Relaxed structures: AlB3P4

In AlB3P4, every P atom was replaced by N, As or Sb. Each began in the structure of AlB3P4, and the atoms and the lattice relaxed within its symmetry.

AlB3P4 (R3m), relaxed in r2SCAN (VASP):
{"group": "R3m", "cell": {"a": 3.349, "c": 33.735}, "sites": [["Al", "3a", 0, 0, 0.251], ["B", "3a", 0, 0, 0.0069], ["B", "3a", 0, 0, 0.4939], ["B", "3a", 0, 0, 0.7505], ["P", "3a", 0, 0, 0.0651], ["P", "3a", 0, 0, 0.3214], ["P", "3a", 0, 0, 0.5523], ["P", "3a", 0, 0, 0.8088]]}

AlB3P4 (R3m), relaxed in PBEsol (VASP):
{"group": "R3m", "cell": {"a": 3.314, "c": 33.906}, "sites": [["Al", "3a", 0, 0, 0.252], ["B", "3a", 0, 0, 0.0073], ["B", "3a", 0, 0, 0.4934], ["B", "3a", 0, 0, 0.7505], ["P", "3a", 0, 0, 0.0653], ["P", "3a", 0, 0, 0.322], ["P", "3a", 0, 0, 0.5512], ["P", "3a", 0, 0, 0.8084]]}

AlB3N4 (R3m), relaxed in r2SCAN (VASP):
{"group": "R3m", "cell": {"a": 2.702, "c": 26.581}, "sites": [["Al", "3a", 0, 0, 0.2495], ["B", "3a", 0, 0, 0.0066], ["B", "3a", 0, 0, 0.4958], ["B", "3a", 0, 0, 0.7511], ["N", "3a", 0, 0, 0.0646], ["N", "3a", 0, 0, 0.3202], ["N", "3a", 0, 0, 0.5531], ["N", "3a", 0, 0, 0.809]]}

AlB3N4 (R3m), relaxed in PBEsol (VASP):
{"group": "R3m", "cell": {"a": 2.695, "c": 26.618}, "sites": [["Al", "3a", 0, 0, 0.7503], ["B", "3a", 0, 0, 0.249], ["B", "3a", 0, 0, 0.5046], ["B", "3a", 0, 0, 0.9933], ["N", "3a", 0, 0, 0.1911], ["N", "3a", 0, 0, 0.4473], ["N", "3a", 0, 0, 0.6793], ["N", "3a", 0, 0, 0.9352]]}

AlB3As4 (R3m), relaxed in r2SCAN (VASP):
{"group": "R3m", "cell": {"a": 3.526, "c": 35.327}, "sites": [["Al", "3a", 0, 0, 0.2507], ["As", "3a", 0, 0, 0.065], ["As", "3a", 0, 0, 0.3205], ["As", "3a", 0, 0, 0.5533], ["As", "3a", 0, 0, 0.8092], ["B", "3a", 0, 0, 0.0063], ["B", "3a", 0, 0, 0.4946], ["B", "3a", 0, 0, 0.7505]]}

AlB3As4 (R3m), relaxed in PBEsol (VASP):
{"group": "R3m", "cell": {"a": 3.507, "c": 35.409}, "sites": [["Al", "3a", 0, 0, 0.2512], ["As", "3a", 0, 0, 0.0651], ["As", "3a", 0, 0, 0.3209], ["As", "3a", 0, 0, 0.5526], ["As", "3a", 0, 0, 0.809], ["B", "3a", 0, 0, 0.0065], ["B", "3a", 0, 0, 0.4942], ["B", "3a", 0, 0, 0.7504]]}

AlB3Sb4 (R3m), relaxed in r2SCAN (VASP):
{"group": "R3m", "cell": {"a": 3.853, "c": 38.745}, "sites": [["Al", "3a", 0, 0, 0.7487], ["B", "3a", 0, 0, 0.2497], ["B", "3a", 0, 0, 0.5056], ["B", "3a", 0, 0, 0.9939], ["Sb", "3a", 0, 0, 0.1908], ["Sb", "3a", 0, 0, 0.4465], ["Sb", "3a", 0, 0, 0.6797], ["Sb", "3a", 0, 0, 0.9351]]}

AlB3Sb4 (R3m), relaxed in PBEsol (VASP):
{"group": "R3m", "cell": {"a": 3.806, "c": 38.894}, "sites": [["Al", "3a", 0, 0, 0.2523], ["B", "3a", 0, 0, 0.0065], ["B", "3a", 0, 0, 0.4939], ["B", "3a", 0, 0, 0.7503], ["Sb", "3a", 0, 0, 0.065], ["Sb", "3a", 0, 0, 0.3209], ["Sb", "3a", 0, 0, 0.5523], ["Sb", "3a", 0, 0, 0.8087]]}

AlB3As4 (R3m), held on the lattice of AlB3P4, relaxed in r2SCAN (VASP):
{"group": "R3m", "cell": {"a": 3.349, "c": 33.738}, "sites": [["Al", "3a", 0, 0, 0.2522], ["As", "3a", 0, 0, 0.0651], ["As", "3a", 0, 0, 0.3209], ["As", "3a", 0, 0, 0.5525], ["As", "3a", 0, 0, 0.809], ["B", "3a", 0, 0, 0.0062], ["B", "3a", 0, 0, 0.4939], ["B", "3a", 0, 0, 0.7501]]}

AlB3As4 (R3m), held on the lattice of AlB3P4, relaxed in PBEsol (VASP):
{"group": "R3m", "cell": {"a": 3.314, "c": 33.906}, "sites": [["Al", "3a", 0, 0, 0.7468], ["As", "3a", 0, 0, 0.1915], ["As", "3a", 0, 0, 0.4486], ["As", "3a", 0, 0, 0.6785], ["As", "3a", 0, 0, 0.9348], ["B", "3a", 0, 0, 0.2499], ["B", "3a", 0, 0, 0.5066], ["B", "3a", 0, 0, 0.9933]]}
